Relaxed structures: In3AsSb2

A uniaxial stress strained In3AsSb2 along [0001]. Positive strain is tensile. Indices refer to the conventional cell of the ordered crystal (P-3m1). On the cubic axes of the simpler crystal in which Sb and As aren't told apart, [0001] is of the type <111>. The atoms and the rest of the lattice relaxed, so that the only stress is the imposed one.

In3AsSb2 (P-3m1), relaxed in r2SCAN (VASP):
{"group": "P-3m1", "cell": {"a": 4.167, "c": 21.118}, "sites": [["As", "2d", "1/3", "2/3", 0.9227], ["In", "1a", 0, 0, 0], ["In", "1b", 0, 0, 0.5], ["In", "2d", "1/3", "2/3", 0.1482], ["In", "2d", "1/3", "2/3", 0.6746], ["Sb", "2c", 0, 0, 0.2405], ["Sb", "2d", "1/3", "2/3", 0.4132]]}

In3AsSb2 (P-3m1), relaxed in PBEsol (VASP):
{"group": "P-3m1", "cell": {"a": 4.136, "c": 20.934}, "sites": [["As", "2d", "1/3", "2/3", 0.923], ["In", "1a", 0, 0, 0], ["In", "1b", 0, 0, 0.5], ["In", "2d", "1/3", "2/3", 0.1481], ["In", "2d", "1/3", "2/3", 0.6746], ["Sb", "2c", 0, 0, 0.2397], ["Sb", "2d", "1/3", "2/3", 0.413]]}

In3AsSb2 (P-3m1), -1.6% uniaxial strain along [0001], relaxed in r2SCAN (VASP):
{"group": "P-3m1", "cell": {"a": 4.191, "c": 20.781}, "sites": [["As", "2d", "1/3", "2/3", 0.9226], ["In", "1a", 0, 0, 0], ["In", "1b", 0, 0, 0.5], ["In", "2d", "1/3", "2/3", 0.1488], ["In", "2d", "1/3", "2/3", 0.6744], ["Sb", "2c", 0, 0, 0.2407], ["Sb", "2d", "1/3", "2/3", 0.4131]]}

In3AsSb2 (P-3m1), -1.6% uniaxial strain along [0001], relaxed in PBEsol (VASP):
{"group": "P-3m1", "cell": {"a": 4.162, "c": 20.587}, "sites": [["As", "2d", "1/3", "2/3", 0.923], ["In", "1a", 0, 0, 0], ["In", "1b", 0, 0, 0.5], ["In", "2d", "1/3", "2/3", 0.1484], ["In", "2d", "1/3", "2/3", 0.6746], ["Sb", "2c", 0, 0, 0.2397], ["Sb", "2d", "1/3", "2/3", 0.4129]]}

In3AsSb2 (P-3m1), -0.8% uniaxial strain along [0001], relaxed in r2SCAN (VASP):
{"group": "P-3m1", "cell": {"a": 4.179, "c": 20.95}, "sites": [["As", "2d", "1/3", "2/3", 0.9227], ["In", "1a", 0, 0, 0], ["In", "1b", 0, 0, 0.5], ["In", "2d", "1/3", "2/3", 0.1485], ["In", "2d", "1/3", "2/3", 0.6745], ["Sb", "2c", 0, 0, 0.2406], ["Sb", "2d", "1/3", "2/3", 0.4132]]}

In3AsSb2 (P-3m1), -0.8% uniaxial strain along [0001], relaxed in PBEsol (VASP):
{"group": "P-3m1", "cell": {"a": 4.15, "c": 20.755}, "sites": [["As", "2d", "1/3", "2/3", 0.923], ["In", "1a", 0, 0, 0], ["In", "1b", 0, 0, 0.5], ["In", "2d", "1/3", "2/3", 0.1483], ["In", "2d", "1/3", "2/3", 0.6746], ["Sb", "2c", 0, 0, 0.2397], ["Sb", "2d", "1/3", "2/3", 0.413]]}

In3AsSb2 (P-3m1), +0.8% uniaxial strain along [0001], relaxed in r2SCAN (VASP):
{"group": "P-3m1", "cell": {"a": 4.156, "c": 21.288}, "sites": [["As", "2d", "1/3", "2/3", 0.9228], ["In", "1a", 0, 0, 0], ["In", "1b", 0, 0, 0.5], ["In", "2d", "1/3", "2/3", 0.1479], ["In", "2d", "1/3", "2/3", 0.6746], ["Sb", "2c", 0, 0, 0.2404], ["Sb", "2d", "1/3", "2/3", 0.4132]]}

In3AsSb2 (P-3m1), +0.8% uniaxial strain along [0001], relaxed in PBEsol (VASP):
{"group": "P-3m1", "cell": {"a": 4.124, "c": 21.09}, "sites": [["As", "2d", "1/3", "2/3", 0.9231], ["In", "1a", 0, 0, 0], ["In", "1b", 0, 0, 0.5], ["In", "2d", "1/3", "2/3", 0.1479], ["In", "2d", "1/3", "2/3", 0.6746], ["Sb", "2c", 0, 0, 0.2397], ["Sb", "2d", "1/3", "2/3", 0.4129]]}

In3AsSb2 (P-3m1), +1.6% uniaxial strain along [0001], relaxed in r2SCAN (VASP):
{"group": "P-3m1", "cell": {"a": 4.145, "c": 21.457}, "sites": [["As", "2d", "1/3", "2/3", 0.9228], ["In", "1a", 0, 0, 0], ["In", "1b", 0, 0, 0.5], ["In", "2d", "1/3", "2/3", 0.1476], ["In", "2d", "1/3", "2/3", 0.6747], ["Sb", "2c", 0, 0, 0.2404], ["Sb", "2d", "1/3", "2/3", 0.4132]]}

In3AsSb2 (P-3m1), +1.6% uniaxial strain along [0001], relaxed in PBEsol (VASP):
{"group": "P-3m1", "cell": {"a": 4.111, "c": 21.257}, "sites": [["As", "2d", "1/3", "2/3", 0.9231], ["In", "1a", 0, 0, 0], ["In", "1b", 0, 0, 0.5], ["In", "2d", "1/3", "2/3", 0.1476], ["In", "2d", "1/3", "2/3", 0.6748], ["Sb", "2c", 0, 0, 0.2396], ["Sb", "2d", "1/3", "2/3", 0.4128]]}

In3AsSb2 (P-3m1), +1.6% uniaxial strain along [0001], other dimensions held, relaxed in r2SCAN (VASP):
{"group": "P-3m1", "cell": {"a": 4.166, "c": 21.457}, "sites": [["As", "2d", "1/3", "2/3", 0.9228], ["In", "1a", 0, 0, 0], ["In", "1b", 0, 0, 0.5], ["In", "2d", "1/3", "2/3", 0.1475], ["In", "2d", "1/3", "2/3", 0.6747], ["Sb", "2c", 0, 0, 0.2405], ["Sb", "2d", "1/3", "2/3", 0.4132]]}

In3AsSb2 (P-3m1), +1.6% uniaxial strain along [0001], other dimensions held, relaxed in PBEsol (VASP):
{"group": "P-3m1", "cell": {"a": 4.137, "c": 21.257}, "sites": [["As", "2d", "1/3", "2/3", 0.923], ["In", "1a", 0, 0, 0], ["In", "1b", 0, 0, 0.5], ["In", "2d", "1/3", "2/3", 0.1476], ["In", "2d", "1/3", "2/3", 0.6747], ["Sb", "2c", 0, 0, 0.2397], ["Sb", "2d", "1/3", "2/3", 0.4129]]}
